Orthorhombic Ru3NiRh2Al6 from first principles

Ru3NiRh2Al6 was derived from RuNiAl2 (P4/mmm; itself made from CoFe by substitution) by replacing 66.7% of the Ni by Pt in an ordered pattern, then replacing Pt by Rh.

r2SCAN: meta-GGA DFT (VASP), gave the structure
PBEsol: plane-wave DFT (VASP), relaxed for itself
PET-OMat-S: machine-learned potential, relaxed for itself
LDA: plane-wave DFT (GPAW), at the r2SCAN geometry

Computing times, on virtual CPUs of a shared Intel Xeon server
Method | k-points | One run
r2SCAN (VASP) | 8×6×8 | not given
PBEsol (VASP) | 8×6×8 | not given
LDA (GPAW) | 8×6×8 | 5.1 min on 8 CPUs
TPSS (VASP) | 8×6×8 | not given
PET-OMat-S | n/a | under 1 s on 1 CPU
One run is the wall time to compute the 12-atom cell from scratch, at fixed geometry with those k-points, plus any analysis of its bands, orbitals and charges, which differs between methods.

The properties listed below are for a state with no moment on Ni. The density of states is a broadened average over interpolated bands, and can be 20% or more from the value at the Fermi level itself.

The crystal is orthorhombic (Cmmm). Its primitive cell in POSCAR format:
Ru3NiRh2Al6
1.0
-2.972 -2.972 0
0 0 -5.9057
5.9437 -2.9717 0
Al Ni Rh Ru
6 1 2 3
Direct
0 0.2555 0
0.3335 0.2565 0.667
0.6665 0.2565 0.333
0 0.7445 0
0.3335 0.7435 0.667
0.6665 0.7435 0.333
0.5 0 0
0.8356 0 0.6713
0.1644 0 0.3287
0.5 0.5 0
0.834 0.5 0.6681
0.166 0.5 0.3319

Property | r2SCAN | PBEsol | PET-OMat-S | LDA
Formation energy (eV/atom) | −0.903 | −0.822 | −0.816 | n/a
Volume per atom (Å³) | 13.04 | 12.97 | 13.34 | n/a
Bulk modulus (GPa) | n/a | n/a | 184 | n/a
Density of states within 0.4 eV of E_F (states/eV per atom) | 0.38 | 0.43 | n/a | 0.43

It has no band gap in r2SCAN.

At 0 K, PET-OMat-S finds no imaginary vibration in a supercell of 24 atoms.